Crystal record: In2MgZnSi2N6 (P1)

This crystal was derived from YZnSiN3 (Cc; itself made from YGa2N3 by substitution) by replacing Y by In, then making a 1 + 1 superlattice of Zn and Mg (001) planes (on the ordered crystal's own axes).

How was it computed?
r2SCAN: meta-GGA DFT (VASP), gave the structure
HSE06@PBE: hybrid DFT (GPAW), at the r2SCAN geometry
PBEsol: plane-wave DFT (VASP), relaxed for itself

Computing times, on virtual CPUs of a shared server
Method | k-points | One run
r2SCAN (VASP) | 5×5×5 | not given
r2SCAN (GPAW) | 5×5×5 | 7 min on 8 CPUs
PBEsol (VASP) | 5×5×5 | not given
r2SCAN+D4 (VASP) | 5×5×5 | not given
HSE06@PBE (GPAW) | 3×3×3 | 5.8 min on 4 CPUs
One run is the wall time to compute the 12-atom cell from scratch, at fixed geometry with those k-points, plus any analysis of its bands, orbitals and charges, which differs between methods.

What does the calculation predict?
Band gap (eV): r2SCAN gives 2.26, HSE06@PBE gives 3.06, PBEsol gives 1.81
Formation energy (eV/atom): r2SCAN gives −0.821, PBEsol gives −0.733
Volume per atom (Å³): r2SCAN gives 11.95, PBEsol gives 11.94
Harmonic-mean electron mass (m_e): r2SCAN gives 0.269, PBEsol gives 0.250

In r2SCAN the gap is indirect; the valence edge is mainly N p; the conduction edge is mainly N s and In s. In GPAW, r2SCAN gives a formation energy of −0.755 eV/atom.

What is known of its stability?
At 0 K, the machine-learned potential PET-OMat-S+D3(BJ) finds no imaginary vibration in a supercell of 24 atoms.

Where are the atoms?
The crystal is triclinic, P1 (No. 1), with a = 5.147 Å, b = 5.670 Å, c = 5.670 Å, α = 60.1°, β = 89.9°, γ = 90.0°. Its sites are N (0.169, 0.293, 0.054), (0.112, 0.989, 0.629), (0.614, 0.627, 0.993), (0.669, 0.051, 0.290), (0.093, 0.716, 0.320), (0.593, 0.322, 0.716); Si (0.514, 0.330, 0.012), (0.012, 0.012, 0.329); Mg (0.513, 0.991, 0.664); Zn (0.007, 0.665, 0.990); In (0.514, 0.677, 0.325), (0.014, 0.327, 0.679).